V2C (Fd-3m)

V2C was derived from Ti2C (Fd-3m) by replacing Ti by V.

How was it computed?
Our DFT code relaxed the cell in PBEsol, with our DFT code's soft PAW datasets, plane waves to 420 eV, Gaussian smearing of 0.1 eV. A copy was also relaxed with the machine-learned potential PET-OMat-S and LDA (Quantum ESPRESSO).

Computing times, on virtual CPUs of a shared Intel Xeon (Granite Rapids) server
Method | k-points | One run
PBEsol (our DFT code) | 7×7×7 | 25 s on 1 CPU
LDA (Quantum ESPRESSO) | 7×7×7 | not given
r2SCAN (our DFT code) | 7×7×7 | 15 s on 1 CPU
PET-OMat-S | n/a | under 1 s on 1 CPU
One run is the wall time to compute the 12-atom cell from scratch, at fixed geometry with those k-points, plus any analysis of its bands, orbitals and charges, which differs between methods.

A machine-learned potential finds that this structure, once disturbed, distorts and gains at least 15 meV per atom. The density of states is a broadened average over interpolated bands, and can be 20% or more from the value at the Fermi level itself. The formation energy's elemental references include diamond-cubic C.

Where are the atoms?
The crystal is cubic (Fd-3m). Its primitive cell in POSCAR format:
V2C
1.0
0 4.0078 4.0078
4.0078 0 4.0078
4.0078 4.0078 0
C V
4 8
Direct
0.125 0.125 0.125
0.625 0.125 0.125
0.125 0.125 0.625
0.125 0.625 0.125
0.3716 0.8761 0.8761
0.8761 0.8761 0.8761
0.8761 0.8761 0.3716
0.3739 0.8784 0.3739
0.3739 0.3739 0.3739
0.8784 0.3739 0.3739
0.3739 0.3739 0.8784
0.8761 0.3716 0.8761

What does the calculation predict?
Formation energy (eV/atom): PBEsol gives −0.439, PET-OMat-S gives −0.439, LDA gives −0.425
Volume per atom (Å³): PBEsol gives 10.73, PET-OMat-S gives 11.17, LDA gives 10.47
Density of states within 0.4 eV of E_F (states/eV per atom): PBEsol gives 0.93, LDA gives 0.91
Highest phonon at Γ (cm⁻¹): PBEsol gives 759, PET-OMat-S gives 767

It has no band gap in PBEsol, and the states at the Fermi level are mainly V d. The tight-binding model GFN1-xTB disagrees on the highest TO phonon at Γ, giving 502 cm⁻¹.

What is known of its stability?
At 0 K, PBEsol finds it unstable against strain.